Relaxed structures: CoPt2Pd

In CoPt2Pd, every Co atom was replaced by Fe, Ni, Rh or Ir. Each began in the structure of CoPt2Pd, and the atoms and the lattice relaxed within its symmetry.

FePt2Pd (P4/mmm), spin-polarized, not the ground state, relaxed in r2SCAN (our DFT code):
{"group": "P4/mmm", "cell": {"a": 2.739, "c": 7.742}, "sites": [["Fe", "1a", 0, 0, 0], ["Pd", "1b", 0, 0, 0.5], ["Pt", "2h", 0.5, 0.5, 0.2332]]}

FePt2Pd (P4/mmm), spin-polarized, not the ground state, relaxed in PBEsol (our DFT code):
{"group": "P4/mmm", "cell": {"a": 2.713, "c": 7.663}, "sites": [["Fe", "1a", 0, 0, 0], ["Pd", "1b", 0, 0, 0.5], ["Pt", "2h", 0.5, 0.5, 0.2333]]}

FePt2Pd (P4/mmm), spin-polarized, not the ground state, relaxed in LDA (VASP):
{"group": "P4/mmm", "cell": {"a": 2.695, "c": 7.575}, "sites": [["Fe", "1a", 0, 0, 0], ["Pd", "1b", 0, 0, 0.5], ["Pt", "2h", 0.5, 0.5, 0.2323]]}

FePt2Pd (P4/mmm), spin-polarized, not the ground state, relaxed in r2SCAN+rVV10 (our DFT code):
{"group": "P4/mmm", "cell": {"a": 2.729, "c": 7.706}, "sites": [["Fe", "1a", 0, 0, 0], ["Pd", "1b", 0, 0, 0.5], ["Pt", "2h", 0.5, 0.5, 0.2336]]}

FePt2Pd (P4/mmm), spin-polarized, not the ground state, relaxed in r2SCAN-L (VASP):
{"group": "P4/mmm", "cell": {"a": 2.753, "c": 7.796}, "sites": [["Fe", "1a", 0, 0, 0], ["Pd", "1b", 0, 0, 0.5], ["Pt", "2h", 0.5, 0.5, 0.2326]]}

FePt2Pd (P4/mmm), spin-polarized, not the ground state, relaxed in HSE06 (our DFT code):
{"group": "P4/mmm", "cell": {"a": 2.742, "c": 7.756}, "sites": [["Fe", "1a", 0, 0, 0], ["Pd", "1b", 0, 0, 0.5], ["Pt", "2h", 0.5, 0.5, 0.2356]]}

NiPt2Pd (P4/mmm), spin-polarized, relaxed in PBEsol (our DFT code):
{"group": "P4/mmm", "cell": {"a": 2.717, "c": 7.485}, "sites": [["Ni", "1a", 0, 0, 0], ["Pd", "1b", 0, 0, 0.5], ["Pt", "2h", 0.5, 0.5, 0.2309]]}

NiPt2Pd (P4/mmm), spin-polarized, relaxed in LDA (VASP) (doubtful):
{"group": "P4/mmm", "cell": {"a": 2.705, "c": 7.373}, "sites": [["Ni", "1a", 0, 0, 0], ["Pd", "1b", 0, 0, 0.5], ["Pt", "2h", 0.5, 0.5, 0.2313]]}

NiPt2Pd (P4/mmm), spin-polarized, relaxed in r2SCAN+rVV10 (our DFT code):
{"group": "P4/mmm", "cell": {"a": 2.727, "c": 7.504}, "sites": [["Ni", "1a", 0, 0, 0], ["Pd", "1b", 0, 0, 0.5], ["Pt", "2h", 0.5, 0.5, 0.2296]]}

NiPt2Pd (P4/mmm), spin-polarized, relaxed in r2SCAN-L (VASP):
{"group": "P4/mmm", "cell": {"a": 2.76, "c": 7.583}, "sites": [["Ni", "1a", 0, 0, 0], ["Pd", "1b", 0, 0, 0.5], ["Pt", "2h", 0.5, 0.5, 0.2292]]}

NiPt2Pd (P4/mmm), spin-polarized, relaxed in HSE06 (our DFT code):
{"group": "P4/mmm", "cell": {"a": 2.736, "c": 7.635}, "sites": [["Ni", "1a", 0, 0, 0], ["Pd", "1b", 0, 0, 0.5], ["Pt", "2h", 0.5, 0.5, 0.2349]]}

RhPt2Pd (P4/mmm), relaxed in PBEsol (our DFT code):
{"group": "P4/mmm", "cell": {"a": 2.743, "c": 7.718}, "sites": [["Pd", "1b", 0, 0, 0.5], ["Pt", "2h", 0.5, 0.5, 0.2434], ["Rh", "1a", 0, 0, 0]]}

RhPt2Pd (P4/mmm), relaxed in LDA (VASP):
{"group": "P4/mmm", "cell": {"a": 2.728, "c": 7.672}, "sites": [["Pd", "1b", 0, 0, 0.5], ["Pt", "2h", 0.5, 0.5, 0.2437], ["Rh", "1a", 0, 0, 0]]}

RhPt2Pd (P4/mmm), relaxed in r2SCAN+rVV10 (our DFT code):
{"group": "P4/mmm", "cell": {"a": 2.75, "c": 7.731}, "sites": [["Pd", "1b", 0, 0, 0.5], ["Pt", "2h", 0.5, 0.5, 0.243], ["Rh", "1a", 0, 0, 0]]}

RhPt2Pd (P4/mmm), relaxed in r2SCAN-L (VASP):
{"group": "P4/mmm", "cell": {"a": 2.785, "c": 7.82}, "sites": [["Pd", "1b", 0, 0, 0.5], ["Pt", "2h", 0.5, 0.5, 0.2428], ["Rh", "1a", 0, 0, 0]]}

RhPt2Pd (P4/mmm), relaxed in HSE06 (our DFT code):
{"group": "P4/mmm", "cell": {"a": 2.773, "c": 7.619}, "sites": [["Pd", "1b", 0, 0, 0.5], ["Pt", "2h", 0.5, 0.5, 0.2408], ["Rh", "1a", 0, 0, 0]]}

IrPt2Pd (P4/mmm), relaxed in PBEsol (our DFT code):
{"group": "P4/mmm", "cell": {"a": 2.756, "c": 7.718}, "sites": [["Ir", "1a", 0, 0, 0], ["Pd", "1b", 0, 0, 0.5], ["Pt", "2h", 0.5, 0.5, 0.2434]]}

IrPt2Pd (P4/mmm), relaxed in LDA (VASP):
{"group": "P4/mmm", "cell": {"a": 2.746, "c": 7.676}, "sites": [["Ir", "1a", 0, 0, 0], ["Pd", "1b", 0, 0, 0.5], ["Pt", "2h", 0.5, 0.5, 0.2447]]}

IrPt2Pd (P4/mmm), relaxed in r2SCAN+rVV10 (our DFT code):
{"group": "P4/mmm", "cell": {"a": 2.763, "c": 7.725}, "sites": [["Ir", "1a", 0, 0, 0], ["Pd", "1b", 0, 0, 0.5], ["Pt", "2h", 0.5, 0.5, 0.243]]}

IrPt2Pd (P4/mmm), relaxed in r2SCAN-L (VASP):
{"group": "P4/mmm", "cell": {"a": 2.799, "c": 7.81}, "sites": [["Ir", "1a", 0, 0, 0], ["Pd", "1b", 0, 0, 0.5], ["Pt", "2h", 0.5, 0.5, 0.243]]}

IrPt2Pd (P4/mmm), relaxed in HSE06 (our DFT code):
{"group": "P4/mmm", "cell": {"a": 2.783, "c": 7.627}, "sites": [["Ir", "1a", 0, 0, 0], ["Pd", "1b", 0, 0, 0.5], ["Pt", "2h", 0.5, 0.5, 0.2412]]}

IrPt2Pd (P4/mmm), held on the lattice of CoPt2Pd, relaxed in r2SCAN (our DFT code):
{"group": "P4/mmm", "cell": {"a": 2.714, "c": 7.718}, "sites": [["Ir", "1a", 0, 0, 0], ["Pd", "1b", 0, 0, 0.5], ["Pt", "2h", 0.5, 0.5, 0.2442]]}

IrPt2Pd (P4/mmm), held on the lattice of CoPt2Pd, relaxed in PBEsol (our DFT code):
{"group": "P4/mmm", "cell": {"a": 2.7, "c": 7.612}, "sites": [["Ir", "1a", 0, 0, 0], ["Pd", "1b", 0, 0, 0.5], ["Pt", "2h", 0.5, 0.5, 0.2454]]}

IrPt2Pd (P4/mmm), held on the lattice of CoPt2Pd, relaxed in LDA (VASP):
{"group": "P4/mmm", "cell": {"a": 2.683, "c": 7.546}, "sites": [["Ir", "1a", 0, 0, 0], ["Pd", "1b", 0, 0, 0.5], ["Pt", "2h", 0.5, 0.5, 0.2468]]}

IrPt2Pd (P4/mmm), held on the lattice of CoPt2Pd, relaxed in r2SCAN+rVV10 (our DFT code):
{"group": "P4/mmm", "cell": {"a": 2.705, "c": 7.676}, "sites": [["Ir", "1a", 0, 0, 0], ["Pd", "1b", 0, 0, 0.5], ["Pt", "2h", 0.5, 0.5, 0.2447]]}

IrPt2Pd (P4/mmm), held on the lattice of CoPt2Pd, relaxed in r2SCAN-L (VASP):
{"group": "P4/mmm", "cell": {"a": 2.734, "c": 7.749}, "sites": [["Ir", "1a", 0, 0, 0], ["Pd", "1b", 0, 0, 0.5], ["Pt", "2h", 0.5, 0.5, 0.245]]}

IrPt2Pd (P4/mmm), held on the lattice of CoPt2Pd, relaxed in HSE06 (our DFT code):
{"group": "P4/mmm", "cell": {"a": 2.739, "c": 7.766}, "sites": [["Ir", "1a", 0, 0, 0], ["Pd", "1b", 0, 0, 0.5], ["Pt", "2h", 0.5, 0.5, 0.2415]]}
